Relaxed structures: LaZnAl

Films of LaZnAl were cut with (001), (100) or (110) faces. Each has the bulk's composition, and bare surfaces. Indices refer to the conventional cell of the ordered crystal (C2/m). The in-plane lattice was held at the bulk's, and all atoms relaxed.

The (001) surface of LaZnAl (C2/m), 10.9 Å film, relaxed in r2SCAN:
12
Lattice="4.6646 0 0 -2.3323 5.3677 0 0 0 21.7426" pbc="T T F"
La 2.332 3.873 6.509
Zn 2.332 0.59 6.852
Al 0 1.585 7.5
Al 0 3.917 8.688
Zn 2.332 4.901 9.598
La 2.332 1.667 9.801
La 0 3.628 11.941
Zn 0 0.395 12.145
Al 2.332 1.378 13.054
Al 2.332 3.71 14.242
Zn 0 4.706 14.89
La 0 1.422 15.233

The (001) surface of LaZnAl (C2/m), 10.9 Å film, relaxed in PBEsol:
12
Lattice="4.6037 0 0 -2.3019 5.2961 0 0 0 21.7426" pbc="T T F"
La 2.302 3.825 6.56
Zn 2.302 0.601 6.897
Al 0 1.581 7.54
Al 0 3.906 8.717
Zn 2.302 4.861 9.621
La 2.302 1.684 9.836
La 0 3.541 11.906
Zn 0 0.364 12.121
Al 2.302 1.319 13.026
Al 2.302 3.643 14.203
Zn 0 4.624 14.846
La 0 1.399 15.183

The (100) surface of LaZnAl (C2/m), 7.6 Å film, relaxed in r2SCAN:
12
Lattice="4.6646 0 0 0 7.6799 0 0 0 19.6766" pbc="T T F"
Al 0 2.63 6.583
Zn 2.332 1.455 6.71
La 2.332 4.253 7.817
La 0 7.433 7.821
Al 2.332 1.388 9.529
Zn 0 2.707 9.468
Al 2.332 6.526 10.147
Zn 0 5.206 10.209
La 0 0.48 11.856
La 2.332 3.661 11.86
Zn 2.332 6.458 12.966
Al 0 5.284 13.093

The (100) surface of LaZnAl (C2/m), 7.6 Å film, relaxed in PBEsol:
12
Lattice="4.6037 0 0 0 7.5807 0 0 0 19.6766" pbc="T T F"
Al 0 2.598 6.629
Zn 2.302 1.433 6.76
La 0 7.292 7.83
La 2.302 4.238 7.85
Al 2.302 1.375 9.5
Zn 0 2.675 9.474
Zn 0 5.136 10.203
Al 2.302 6.436 10.177
La 0 0.52 11.846
La 2.302 3.573 11.826
Zn 2.302 6.378 12.917
Al 0 5.213 13.047
